La2Pt2Mg (P4/mbm)

This crystal was derived from Y2Pt2In (P4/mbm) by replacing Y by La, then replacing In by Mg.

Structure relaxed by r2SCAN in the program VASP. Relaxed separately: PBEsol (VASP) and the machine-learned potential PET-OMAD-S.

Computing times, on virtual CPUs of a shared AMD EPYC server
Method | k-points | One run
r2SCAN (VASP) | 4×4×8 | not given
PBEsol (VASP) | 4×4×8 | not given
r2SCAN-L (VASP) | 4×4×8 | not given
HSE06 (our DFT code) | 4×4×8 | 2 min on 6 CPUs
HSE03 (our DFT code) | 4×4×8 | 2.1 min on 6 CPUs
PET-OMAD-S | n/a | under 1 s on 1 CPU
One run is the wall time to compute the 10-atom cell from scratch, at fixed geometry with those k-points, plus any analysis of its bands, orbitals and charges, which differs between methods.

Optical values are for the mean permittivity over polarisations, from direct transitions, broadened by 0.1 eV or more, and lack excitons, local fields and phonons. They have a k-mesh of their own (6×6×12), which can leave them a few per cent off. Free electrons have Gaussian fillings of 0.2 eV here, and an assumed damping of 0.1 eV. In tests on known metals, the reflectance of orange or red light was typically 5 points off, but up to 30 in coloured ones such as copper and gold. In tests on known crystals, the index and extinction at 193 nm were typically 0.1 off, and at times 0.6.

Property | r2SCAN | PBEsol | PET-OMAD-S
Formation energy (eV/atom) | −1.070 | −0.938 | −0.986
Volume per atom (Å³) | 24.76 | 23.86 | 24.20
Reflectance at 589 nm (%) | 48.6 | 48.1 | n/a
Refractive index at 589 nm | 2.13 | 2.36 | n/a
Extinction coefficient at 193 nm | 2.10 | 2.07 | n/a
Bulk modulus (GPa) | n/a | n/a | 73

It has no band gap in r2SCAN, and the states at the Fermi level are mainly La d and Pt p. It has none in HSE06 or HSE03 either. PBEsol in the program GPAW has no result, as it didn't converge within the allowed steps.

At 0 K, LDA in our DFT code finds no imaginary vibration at the zone centre.

The crystal is tetragonal (P4/mbm). Its primitive cell in JSON:
{"lattice_angstrom": [[-7.8424, 0.0, 0.0], [0.0, -7.8424, 0.0], [0.0, 0.0, 4.0257]], "species": ["La", "La", "La", "La", "Mg", "Mg", "Pt", "Pt", "Pt", "Pt"], "fractional": [[0.1675, 0.6675, 0.0], [0.8325, 0.3325, 0.0], [0.3325, 0.1675, 0.0], [0.6675, 0.8325, 0.0], [0.0, 0.0, 0.5], [0.5, 0.5, 0.5], [0.3636, 0.8636, 0.5], [0.6364, 0.1364, 0.5], [0.1364, 0.3636, 0.5], [0.8636, 0.6364, 0.5]]}